Sb2Te5 (Fdd2)

This crystal was derived from As2S5 (Fdd2) by replacing S by Te, then replacing As by Sb.

Our DFT code relaxed the cell in PBEsol, with our DFT code's soft PAW datasets, plane waves to 420 eV, Gaussian smearing of 0.02 eV. A copy was also relaxed with the hybrid HSE06 (our DFT code) and the machine-learned potential PET-OMat-S.

Computing times, on virtual CPUs of a shared AMD EPYC server
Method | k-points | One run
PBEsol (our DFT code) | 4×4×4 | 3.9 min on 1 CPU
r2SCAN (our DFT code) | 4×4×4 | 2.3 min on 2 CPUs
PBE0-1/3 (VASP) | 2×2×2 | not given
HSE06 (our DFT code) | 3×3×3 | 2.3 min on 6 CPUs
HSE06 (VASP) | 2×2×2 | not given
PET-OMat-S | n/a | 1.3 s on 1 CPU
One run is the wall time to compute the 14-atom cell from scratch, at fixed geometry with those k-points, plus any analysis of its bands, orbitals and charges, which differs between methods. Semilocal runs correct the energies, forces and stresses of HSE06 (our DFT code) for a coarse k-mesh, and a single run's time leaves them out.

Spin-orbit coupling is left out of the properties listed below, though the crystal holds Sb and Te. The HSE06 k-mesh is coarse, which can put its gap about 0.05 eV off.

The crystal is orthorhombic (Fdd2). Its primitive cell in POSCAR format:
Sb2Te5
1.0
5.8651 0 3.4762
5.8651 0 -3.4762
0 13.2156 3.4762
Te Sb
10 4
Direct
0.7245 0.2755 0
0.9745 0.5255 0.5
0.7312 0.3429 0.3101
0.9672 0.9587 0.6899
0.9071 0.5188 0.8101
0.2913 0.2828 0.1899
0.2077 0.5788 0.9112
0.3324 0.8811 0.0888
0.6712 0.0423 0.4112
0.3689 0.9176 0.5888
0.8569 0.988 0.1359
0.1479 0.0073 0.8641
0.262 0.3931 0.6359
0.2427 0.1021 0.3641

Property | Method and value
Band gap (eV) | PBEsol gives 0.32, HSE06 gives 1.62
Formation energy (eV/atom) | PBEsol gives 0.077, HSE06 gives −0.033, PET-OMat-S gives 0.007
Volume per atom (Å³) | PBEsol gives 38.49, HSE06 gives 46.20, PET-OMat-S gives 47.41
Harmonic-mean electron mass (m_e) | PBEsol gives 0.344, HSE06 gives 0.526

In PBEsol the gap is indirect; the valence edge is mainly Te p; the conduction edge is mainly Te p. Local-orbital PBEsol+D3(BJ) in the program SIESTA has no result, as its relaxation didn't settle in 14 steps. Local-orbital LDA in the program CP2K has no result, as its relaxation didn't settle in 14 steps.

At 0 K, PBEsol finds a vibration that is very soft or unstable. In PBEsol it is unstable against its elements.